Relaxed structures: MgCd3SeSTe2

In MgCd3SeSTe2, every Cd atom was replaced by Mn, Zn or Hg. Each began in the structure of MgCd3SeSTe2, and the atoms and the lattice relaxed within its symmetry.

MgCd3SeSTe2 (Cm), relaxed in HSE06 (VASP):
{"group": "Cm", "cell": {"a": 14.634, "b": 4.415, "c": 7.646, "beta": 100.63}, "sites": [["Cd", "2a", 0.0068, 0, 0.9789], ["Cd", "2a", 0.2335, 0, 0.7281], ["Cd", "2a", 0.2609, 0.5, 0.2668], ["Mg", "2a", 0.4995, 0, 0.5274], ["S", "2a", 0.0546, 0, 0.6702], ["Se", "2a", 0.3204, 0, 0.4492], ["Te", "2a", 0.0647, 0.5, 0.2008], ["Te", "2a", 0.3097, 0.5, 0.9285]]}

MgCd3SeSTe2 (Cm), relaxed in MS-B86bl (VASP):
{"group": "Cm", "cell": {"a": 14.695, "b": 4.433, "c": 7.683, "beta": 100.53}, "sites": [["Cd", "2a", 0.0073, 0, 0.9826], ["Cd", "2a", 0.2341, 0, 0.7279], ["Cd", "2a", 0.2599, 0.5, 0.2628], ["Mg", "2a", 0.4994, 0, 0.5297], ["S", "2a", 0.0549, 0, 0.6725], ["Se", "2a", 0.3194, 0, 0.4468], ["Te", "2a", 0.0647, 0.5, 0.2006], ["Te", "2a", 0.3103, 0.5, 0.9271]]}

MgMn3SeSTe2 (Cm), spin-polarized, relaxed in PBEsol (VASP):
{"group": "Cm", "cell": {"a": 14.055, "b": 4.234, "c": 7.355, "beta": 100.4}, "sites": [["Mg", "2a", 0.4988, 0, 0.5277], ["Mn", "2a", 0.0074, 0, 0.9732], ["Mn", "2a", 0.2326, 0, 0.7285], ["Mn", "2a", 0.2613, 0.5, 0.2687], ["S", "2a", 0.06, 0, 0.6835], ["Se", "2a", 0.3125, 0, 0.4471], ["Te", "2a", 0.0661, 0.5, 0.1912], ["Te", "2a", 0.3113, 0.5, 0.9301]]}

MgMn3SeSTe2 (Cm), spin-polarized, relaxed in r2SCAN (VASP):
{"group": "Cm", "cell": {"a": 14.23, "b": 4.296, "c": 7.45, "beta": 100.46}, "sites": [["Mg", "2a", 0.4991, 0, 0.5282], ["Mn", "2a", 0.0073, 0, 0.9763], ["Mn", "2a", 0.2326, 0, 0.7258], ["Mn", "2a", 0.2618, 0.5, 0.2679], ["S", "2a", 0.0581, 0, 0.6815], ["Se", "2a", 0.3151, 0, 0.4466], ["Te", "2a", 0.0659, 0.5, 0.1958], ["Te", "2a", 0.3102, 0.5, 0.9279]]}

MgZn3SeSTe2 (Cm), relaxed in PBEsol (VASP):
{"group": "Cm", "cell": {"a": 13.728, "b": 4.166, "c": 7.16, "beta": 100.0}, "sites": [["Mg", "2a", 0.0018, 0.5, 0.4689], ["S", "2a", 0.4358, 0.5, 0.3109], ["Se", "2a", 0.192, 0.5, 0.5581], ["Te", "2a", 0.1872, 0, 0.0711], ["Te", "2a", 0.4354, 0, 0.8154], ["Zn", "2a", 0.2426, 0, 0.7383], ["Zn", "2a", 0.2627, 0.5, 0.2643], ["Zn", "2a", 0.4924, 0.5, 0.023]]}

MgZn3SeSTe2 (Cm), relaxed in r2SCAN (VASP):
{"group": "Cm", "cell": {"a": 13.804, "b": 4.187, "c": 7.198, "beta": 100.12}, "sites": [["Mg", "2a", 0.0015, 0.5, 0.4697], ["S", "2a", 0.4366, 0.5, 0.312], ["Se", "2a", 0.1909, 0.5, 0.5572], ["Te", "2a", 0.1877, 0, 0.071], ["Te", "2a", 0.4353, 0, 0.8147], ["Zn", "2a", 0.2425, 0, 0.7377], ["Zn", "2a", 0.2628, 0.5, 0.2649], ["Zn", "2a", 0.4926, 0.5, 0.023]]}

MgHg3SeSTe2 (Cm), relaxed in PBEsol (VASP) (doubtful: two programs disagree under PBEsol):
{"group": "Cm", "cell": {"a": 14.566, "b": 4.419, "c": 7.581, "beta": 100.82}, "sites": [["Hg", "2a", 0.2383, 0, 0.7365], ["Hg", "2a", 0.2679, 0.5, 0.2692], ["Hg", "2a", 0.4925, 0.5, 0.0184], ["Mg", "2a", 0.0002, 0.5, 0.4691], ["S", "2a", 0.4465, 0.5, 0.3316], ["Se", "2a", 0.1803, 0.5, 0.551], ["Te", "2a", 0.1897, 0, 0.0741], ["Te", "2a", 0.4346, 0, 0.8002]]}

MgHg3SeSTe2 (Cm), relaxed in r2SCAN (VASP) (doubtful: two programs disagree under PBEsol):
{"group": "Cm", "cell": {"a": 14.68, "b": 4.442, "c": 7.637, "beta": 100.85}, "sites": [["Hg", "2a", 0.2374, 0, 0.7365], ["Hg", "2a", 0.269, 0.5, 0.269], ["Hg", "2a", 0.4918, 0.5, 0.0173], ["Mg", "2a", 0.0007, 0.5, 0.4704], ["S", "2a", 0.4479, 0.5, 0.3341], ["Se", "2a", 0.1791, 0.5, 0.5497], ["Te", "2a", 0.1898, 0, 0.0747], ["Te", "2a", 0.4342, 0, 0.7984]]}

MgHg3SeSTe2 (Cm), relaxed in MS-B86bl (VASP):
{"group": "Cm", "cell": {"a": 14.71, "b": 4.455, "c": 7.679, "beta": 100.66}, "sites": [["Hg", "2a", 0.2393, 0, 0.7391], ["Hg", "2a", 0.2657, 0.5, 0.2669], ["Hg", "2a", 0.4939, 0.5, 0.0145], ["Mg", "2a", 0, 0.5, 0.4695], ["S", "2a", 0.446, 0.5, 0.3303], ["Se", "2a", 0.1808, 0.5, 0.5529], ["Te", "2a", 0.1899, 0, 0.0738], ["Te", "2a", 0.4344, 0, 0.803]]}

MgMn3SeSTe2 (Cm), held on the lattice of MgCd3SeSTe2, spin-polarized, relaxed in HSE06 (VASP):
{"group": "Cm", "cell": {"a": 14.634, "b": 4.415, "c": 7.646, "beta": 100.63}, "sites": [["Mg", "2a", 0.499, 0, 0.5253], ["Mn", "2a", 0.0066, 0, 0.975], ["Mn", "2a", 0.2336, 0, 0.7287], ["Mn", "2a", 0.261, 0.5, 0.2688], ["S", "2a", 0.0585, 0, 0.681], ["Se", "2a", 0.3155, 0, 0.4479], ["Te", "2a", 0.0657, 0.5, 0.1941], ["Te", "2a", 0.31, 0.5, 0.9293]]}

MgMn3SeSTe2 (Cm), held on the lattice of MgCd3SeSTe2, spin-polarized, relaxed in PBEsol (VASP):
{"group": "Cm", "cell": {"a": 14.503, "b": 4.39, "c": 7.569, "beta": 100.67}, "sites": [["Mg", "2a", 0.0009, 0.5, 0.4732], ["Mn", "2a", 0.2398, 0, 0.7313], ["Mn", "2a", 0.2661, 0.5, 0.2695], ["Mn", "2a", 0.4931, 0.5, 0.027], ["S", "2a", 0.439, 0.5, 0.3139], ["Se", "2a", 0.188, 0.5, 0.5533], ["Te", "2a", 0.1892, 0, 0.0699], ["Te", "2a", 0.4339, 0, 0.8119]]}

MgMn3SeSTe2 (Cm), held on the lattice of MgCd3SeSTe2, spin-polarized, relaxed in r2SCAN (VASP):
{"group": "Cm", "cell": {"a": 14.622, "b": 4.414, "c": 7.635, "beta": 100.73}, "sites": [["Mg", "2a", 0.0011, 0.5, 0.4738], ["Mn", "2a", 0.2392, 0, 0.7315], ["Mn", "2a", 0.2664, 0.5, 0.2716], ["Mn", "2a", 0.4931, 0.5, 0.0249], ["S", "2a", 0.441, 0.5, 0.3175], ["Se", "2a", 0.1853, 0.5, 0.5527], ["Te", "2a", 0.1898, 0, 0.071], ["Te", "2a", 0.4341, 0, 0.8071]]}
